Crystal record: V2MoFe (Fm-3m)

The starting structure is a calculated one from the Open Quantum Materials Database.

Method
r2SCAN: meta-GGA DFT (our DFT code), gave the structure
HSE06: hybrid DFT (our DFT code), relaxed for itself
PBEsol: plane-wave DFT (our DFT code), relaxed for itself

Computing times, on virtual CPUs of a shared AMD EPYC server
Method | k-points | One run
r2SCAN (our DFT code) | 11×11×11 | 21 s on 1 CPU
r2SCAN (VASP) | 11×11×11 | not given
PBEsol (our DFT code) | 11×11×11 | 16 s on 1 CPU
r2SCAN+SOC (VASP) | 11×11×11 | not given
OFR2 (VASP) | 11×11×11 | not given
r2SCAN+rVV10 (VASP) | 11×11×11 | not given
HSE06 (our DFT code) | 9×9×9 | 26 s on 4 CPUs
RPA@r2SCAN (VASP) | n/a | not given
One run is the wall time to compute the 4-atom cell from scratch, at fixed geometry with those k-points, plus any analysis of its bands, orbitals and charges, which differs between methods. The RPA's time for a cell covers about twenty starts of its program, on the primitive cell and several k-meshes, which count as one run.

The properties listed below are for a state with no moment on Fe. HSE06 tends to make a metal's bands too wide and its moments too large, so a GGA is often nearer to measurement. The density of states is a broadened average over interpolated bands, and can be 20% or more from the value at the Fermi level itself.

Properties
Formation energy (eV/atom): r2SCAN gives −0.043, HSE06 gives 0.138, PBEsol gives −0.170
Volume per atom (Å³): r2SCAN gives 12.85, HSE06 gives 12.71, PBEsol gives 12.62
Bulk modulus (GPa): r2SCAN gives 243, HSE06 gives 249, PBEsol gives 249
Density of states at E_F (states/eV per atom): r2SCAN gives 0.38, HSE06 gives 0.24, PBEsol gives 0.55
Shear modulus (GPa): r2SCAN gives 119, HSE06 gives 127, PBEsol gives 117

It has no band gap in r2SCAN, and the states at the Fermi level are mainly V d and Fe d. It has none in HSE06 either. BLYP in the program VASP disagrees on the density of states at E_F, giving 0.74 states/eV per atom.

Stability
At 0 K, PBEsol finds no imaginary vibration at the zone centre. The RPA's numerical error is about 5 meV per atom in a crystal with a clear gap and 15 in one without, or at times three times that, so it doesn't resolve smaller differences. Its formation energies count from magnetic elements whose own energies can be 0.1 to 0.2 eV per atom off. In RPA@r2SCAN (VASP), at the r2SCAN geometry, this crystal's formation energy from the elements is −0.117 eV/atom.

Structure
The crystal is cubic (Fm-3m). Its primitive cell in JSON:
{"lattice_angstrom": [[0.0, 2.9513, 2.9513], [2.9513, 0.0, 2.9513], [2.9513, 2.9513, 0.0]], "species": ["V", "V", "Fe", "Mo"], "fractional": [[0.25, 0.25, 0.25], [0.75, 0.75, 0.75], [0.5, 0.5, 0.5], [0.0, 0.0, 0.0]]}